Monoclinic InAgAs2 from first principles

InAgAs2 was derived from InAuAs2 (P2/m) by replacing Au by Ag.

Structure relaxed by r2SCAN in our DFT code. Relaxed separately: the hybrid HSE06 (our DFT code).

Computing times, on virtual CPUs of a shared AMD EPYC server
Method | k-points | One run
r2SCAN (our DFT code) | 9×9×8 | 72 s on 1 CPU
r2SCAN+SOC (our DFT code) | 9×9×8 | 77 s on 2 CPUs
HSE06 (our DFT code) | 7×7×7 | 56 s on 4 CPUs
One run is the wall time to compute the 4-atom cell from scratch, at fixed geometry with those k-points, plus any analysis of its bands, orbitals and charges, which differs between methods.

The plasma energy is the unscreened one, from the bands' slopes on the Fermi surface, which was sampled on a fine grid of its own, and not on the k-mesh. It is not the plasmon's energy, which is shifted by transitions between bands. Among metals that have been measured, Drude fits to optical data mostly come within 10% of such values for simple and noble metals. They are up to about 40% lower for transition metals and their compounds, and lower still for strongly correlated ones. The mean over directions is a root mean square. The product ρλ of resistivity and mean free path follows from the Fermi surface alone, which was sampled on a fine grid of its own, and not on the k-mesh. It assumes one mean free path λ for all electrons, and gives neither ρ nor λ by itself. The smaller it is, the less resistivity a thin film's or wire's surfaces add. As a guide to real films it is rough: among metals that have been measured, fits to resistivity against thickness match it for some, and are larger for most, at times tenfold. The mean over directions is a harmonic one. HSE06 tends to make a metal's bands too wide and its moments too large, so a GGA is often nearer to measurement.

The crystal is monoclinic (P2/m). Its primitive cell in POSCAR format:
InAgAs2
1.0
4.7773 0 0.0253
0 3.9434 0
-1.3676 0 4.8268
As In Ag
2 1 1
Direct
0.2781 0.5 0.8151
0.7219 0.5 0.1849
0.5 0 0.5
0 0 0

Method | Formation energy (eV/atom) | Volume per atom (Å³) | Drude plasma energy (mean over directions), in eV | Resistivity times mean free path, ρλ (mean over directions), in 10⁻¹⁶ Ω m²
r2SCAN | 0.039 | 22.77 | 5.97 | 13.1
HSE06 | 0.081 | 22.64 | n/a | n/a

It has no band gap in r2SCAN, and the states at the Fermi level are mainly As p and In p. It has none in HSE06 either. BEEF-vdW in the program VASP disagrees on the volume per atom, giving 24.70 Å³. The hybrid HSE03 in our DFT code has no result, as it relaxes the crystal to another structure.

At 0 K, PBEsol in our DFT code finds an imaginary vibration in a supercell of 72 atoms, which may only come from too few k-points. In r2SCAN it is unstable against its elements.